Orthorhombic RbMnGeO4 from first principles

The starting structure is that of RbAlSiO4 (Pna21), with Al replaced by Mn, and Si replaced by Ge.

Method
VASP relaxed the atoms and the lattice in PBE+U, with PBE PAW potentials (O, Mn_pv, Ge_d, Rb_sv), a 520 eV cutoff, Gaussian smearing of 0.05 eV, U = 3.9 eV on Mn d and 3×3×4 k-points along the computed cell's own vectors. r2SCAN was run once at that geometry, with no U, from the same starting spins. The spins are collinear and spin–orbit coupling is left out, so no moment has an orbital part. An atom's moment is the part within a sphere round it, so the atoms' moments needn't add up to the cell's. In a test, such moments on V to Ni lay typically 0.2 to 0.4 μB from measured ordered moments. In a test, a search of spin orders like the one below ended with antiparallel spins for three in four known antiferromagnets, and with parallel ones for seven in eight ferromagnets.

Computing times, on virtual CPUs of a shared Intel Xeon server
Method | k-points | Work | Runs | Total CPU time
PBE+U (VASP) | 3×3×4 | 1 cell of 28 atoms, relaxed | 6 | 3.9 h
r2SCAN (VASP) | 3×3×4 | 1 cell of 28 atoms, fixed geometry | 1 | 86 min
A total includes any relaxation, mostly from another method's geometry, and further runs for band edges, spin states, other properties or references, whose cells and meshes can differ.

The atoms moved far, or the cell changed much in shape, as it relaxed. So its bonds may not be those of the starting structure. The PBE+U formation energy is against the pure elements, each relaxed by the same method but with no U on Mn. It includes the fitted corrections of Wang et al. (2021) that the Materials Project uses: −0.687 eV for each O and −1.668 eV for each Mn. In a test on known compounds, such values lay typically 0.05 eV per atom from measured enthalpies, and over 0.18 in one case of ten. It doesn't show whether the crystal is stable against other compounds.

Structure
The crystal is orthorhombic (Pna21). Its 28-atom cell in extended XYZ format, in Å:
28
Lattice="8.744 0 0 0 9.737 0 0 0 5.4003" pbc="T T T"
O 6.815 2.378 0.693
O 1.929 7.359 3.393
O 6.301 7.246 3.393
O 2.443 2.491 0.693
O 6.685 5.141 1.377
O 2.059 4.596 4.077
O 6.431 0.272 4.077
O 2.313 9.465 1.377
O 7.193 4.527 4.009
O 1.55 5.21 1.309
O 5.922 9.396 1.309
O 2.821 0.341 4.009
O 0.374 0.532 4.725
O 8.37 9.205 2.025
O 3.998 5.4 2.025
O 4.746 4.337 4.725
Mn 7.391 0.395 0.309
Mn 1.353 9.342 3.009
Mn 5.725 5.264 3.009
Mn 3.019 4.473 0.309
Ge 6.391 3.954 0.099
Ge 2.353 5.783 2.799
Ge 6.725 8.823 2.799
Ge 2.019 0.914 0.099
Rb 0.186 2.965 2.654
Rb 8.558 6.772 5.354
Rb 4.186 7.833 5.354
Rb 4.558 1.904 2.654

Spin moments in μB, in the same order of atoms:
PBE+U: 0.05 0.05 −0.05 −0.05 0.02 0.02 −0.02 −0.02 0.05 0.05 −0.05 −0.05 −0.04 −0.04 0.04 0.04 3.87 3.87 −3.87 −3.87 0.00 0.00 0.00 0.00 0.00 0.00 0.00 0.00
r2SCAN: 0.07 0.07 −0.07 −0.07 −0.01 −0.01 0.01 0.01 0.02 0.02 −0.02 −0.02 −0.01 −0.01 0.01 0.01 3.72 3.72 −3.72 −3.72 0.00 0.00 0.00 0.00 0.00 0.00 0.00 0.00

Results
Net spin moment of the 28-atom cell: PBE+U gives 0.00 μB, r2SCAN gives 0.00 μB
Formation energy: PBE+U gives −2.029 eV/atom
Volume: PBE+U gives 16.42 Å³ per atom

In PBE+U the state given has antiparallel spins that cancel, and a gap at the computed k-points. Its spins started with sizes of 5 μB on Mn. The crystal was first relaxed from a start with parallel spins, and two other patterns of signs were then tried at that geometry. The lower lay 1 meV per atom of Mn below the first state, so it was relaxed in its turn and is the one given. The first had parallel spins, with a net moment of 16.00 μB for this cell. So small a difference leaves the true order open. The relaxation kept the symmetry of the atoms and their starting spins. Any distortions of under 0.02 Å were then averaged out.